Relaxed structures: GaN

Hydrostatic pressure was applied to GaN. The atoms and the lattice relaxed at each pressure.

GaN (F-43m), at 3 GPa, relaxed in r2SCAN (VASP):
{"group": "F-43m", "cell": {"a": 4.484}, "sites": [["Ga", "4a", 0, 0, 0], ["N", "4c", 0.25, 0.25, 0.25]]}

GaN (F-43m), at 3 GPa, relaxed in PBEsol (VASP):
{"group": "F-43m", "cell": {"a": 4.474}, "sites": [["Ga", "4a", 0, 0, 0], ["N", "4c", 0.25, 0.25, 0.25]]}

GaN (F-43m), at 3 GPa, relaxed in LDA (GPAW):
{"group": "F-43m", "cell": {"a": 4.496}, "sites": [["Ga", "4a", 0, 0, 0], ["N", "4c", 0.25, 0.25, 0.25]]}

GaN (F-43m), at 6 GPa, relaxed in r2SCAN (VASP):
{"group": "F-43m", "cell": {"a": 4.463}, "sites": [["Ga", "4a", 0, 0, 0], ["N", "4c", 0.25, 0.25, 0.25]]}

GaN (F-43m), at 6 GPa, relaxed in LDA (GPAW):
{"group": "F-43m", "cell": {"a": 4.477}, "sites": [["Ga", "4a", 0, 0, 0], ["N", "4c", 0.25, 0.25, 0.25]]}

GaN (F-43m), at 12 GPa, relaxed in LDA (GPAW):
{"group": "F-43m", "cell": {"a": 4.442}, "sites": [["Ga", "4a", 0, 0, 0], ["N", "4c", 0.25, 0.25, 0.25]]}
